Relaxed structures: Be2ZnCdSe4

In Be2ZnCdSe4, every Se atom was replaced by S or Te. Each began in the structure of Be2ZnCdSe4, and the atoms and the lattice relaxed within its symmetry.

Be2ZnCdSe4 (Pm), relaxed in optPBE-vdW (VASP):
{"group": "Pm", "cell": {"a": 5.587, "b": 3.907, "c": 7.985, "beta": 90.01}, "sites": [["Be", "1a", 0.9934, 0, 0.3853], ["Be", "1b", 0.4956, 0.5, 0.6079], ["Cd", "1a", 0.9949, 0, 0.8611], ["Se", "1a", 0.7178, 0, 0.5918], ["Se", "1a", 0.7693, 0, 0.1536], ["Se", "1b", 0.221, 0.5, 0.3944], ["Se", "1b", 0.3143, 0.5, 0.8597], ["Zn", "1b", 0.4991, 0.5, 0.1462]]}

Be2ZnCdS4 (Pm), relaxed in PBEsol (our DFT code):
{"group": "Pm", "cell": {"a": 5.204, "b": 3.636, "c": 7.437, "beta": 90.02}, "sites": [["Be", "1a", 0.006, 0, 0.385], ["Be", "1b", 0.5038, 0.5, 0.6076], ["Cd", "1a", 0.007, 0, 0.8613], ["S", "1a", 0.2316, 0, 0.1549], ["S", "1a", 0.2829, 0, 0.5904], ["S", "1b", 0.6823, 0.5, 0.86], ["S", "1b", 0.779, 0.5, 0.3943], ["Zn", "1b", 0.5019, 0.5, 0.1464]]}

Be2ZnCdS4 (Pm), relaxed in optPBE-vdW (VASP):
{"group": "Pm", "cell": {"a": 5.284, "b": 3.692, "c": 7.579, "beta": 90.0}, "sites": [["Be", "1a", 0.9921, 0, 0.3858], ["Be", "1b", 0.4952, 0.5, 0.607], ["Cd", "1a", 0.993, 0, 0.8607], ["S", "1a", 0.7161, 0, 0.5891], ["S", "1a", 0.7707, 0, 0.1563], ["S", "1b", 0.2197, 0.5, 0.3958], ["S", "1b", 0.3206, 0.5, 0.8583], ["Zn", "1b", 0.4981, 0.5, 0.1471]]}

Be2ZnCdTe4 (Pm), relaxed in PBEsol (our DFT code):
{"group": "Pm", "cell": {"a": 5.939, "b": 4.167, "c": 8.439, "beta": 90.02}, "sites": [["Be", "1a", 0.997, 0, 0.3835], ["Be", "1b", 0.4979, 0.5, 0.6097], ["Cd", "1a", 0.9963, 0, 0.8644], ["Te", "1a", 0.7233, 0, 0.5978], ["Te", "1a", 0.7635, 0, 0.1492], ["Te", "1b", 0.2256, 0.5, 0.39], ["Te", "1b", 0.3024, 0.5, 0.8627], ["Zn", "1b", 0.4993, 0.5, 0.1427]]}

Be2ZnCdTe4 (Pm), relaxed in optPBE-vdW (VASP):
{"group": "Pm", "cell": {"a": 6.055, "b": 4.245, "c": 8.62, "beta": 90.03}, "sites": [["Be", "1a", 0.9955, 0, 0.3842], ["Be", "1b", 0.4969, 0.5, 0.6092], ["Cd", "1a", 0.9968, 0, 0.8634], ["Te", "1a", 0.7222, 0, 0.5969], ["Te", "1a", 0.7658, 0, 0.1499], ["Te", "1b", 0.2243, 0.5, 0.3912], ["Te", "1b", 0.3042, 0.5, 0.8616], ["Zn", "1b", 0.4997, 0.5, 0.1435]]}

Be2ZnCdTe4 (Pm), relaxed in r2SCAN+D3(BJ)-ATM (our DFT code):
{"group": "Pm", "cell": {"a": 5.966, "b": 4.184, "c": 8.486, "beta": 90.01}, "sites": [["Be", "1a", 0.9963, 0, 0.3832], ["Be", "1b", 0.4976, 0.5, 0.6099], ["Cd", "1a", 0.9961, 0, 0.8647], ["Te", "1a", 0.724, 0, 0.598], ["Te", "1a", 0.763, 0, 0.1492], ["Te", "1b", 0.2263, 0.5, 0.3895], ["Te", "1b", 0.3028, 0.5, 0.8631], ["Zn", "1b", 0.4994, 0.5, 0.1425]]}

Be2ZnCdS4 (Pm), held on the lattice of Be2ZnCdSe4, relaxed in r2SCAN (our DFT code):
{"group": "Pm", "cell": {"a": 5.523, "b": 3.866, "c": 7.885, "beta": 90.02}, "sites": [["Be", "1a", 0.0161, 0, 0.3845], ["Be", "1b", 0.5092, 0.5, 0.6087], ["Cd", "1a", 0.9982, 0, 0.8615], ["S", "1a", 0.2348, 0, 0.1539], ["S", "1a", 0.2791, 0, 0.5939], ["S", "1b", 0.6876, 0.5, 0.8591], ["S", "1b", 0.7753, 0.5, 0.392], ["Zn", "1b", 0.4942, 0.5, 0.1464]]}

Be2ZnCdS4 (Pm), held on the lattice of Be2ZnCdSe4, relaxed in PBEsol (our DFT code):
{"group": "Pm", "cell": {"a": 5.488, "b": 3.838, "c": 7.82, "beta": 90.0}, "sites": [["Be", "1a", 0.9863, 0, 0.3846], ["Be", "1b", 0.492, 0.5, 0.6088], ["Cd", "1a", 0.0012, 0, 0.862], ["S", "1a", 0.7203, 0, 0.5942], ["S", "1a", 0.7653, 0, 0.1537], ["S", "1b", 0.2241, 0.5, 0.392], ["S", "1b", 0.3111, 0.5, 0.8593], ["Zn", "1b", 0.5052, 0.5, 0.1455]]}

Be2ZnCdS4 (Pm), held on the lattice of Be2ZnCdSe4, relaxed in optPBE-vdW (VASP):
{"group": "Pm", "cell": {"a": 5.588, "b": 3.907, "c": 7.986, "beta": 90.01}, "sites": [["Be", "1a", 0.9823, 0, 0.3859], ["Be", "1b", 0.4889, 0.5, 0.6077], ["Cd", "1a", 0.0028, 0, 0.8593], ["S", "1a", 0.7185, 0, 0.5919], ["S", "1a", 0.769, 0, 0.1555], ["S", "1b", 0.2223, 0.5, 0.3945], ["S", "1b", 0.3147, 0.5, 0.8564], ["Zn", "1b", 0.5069, 0.5, 0.1487]]}
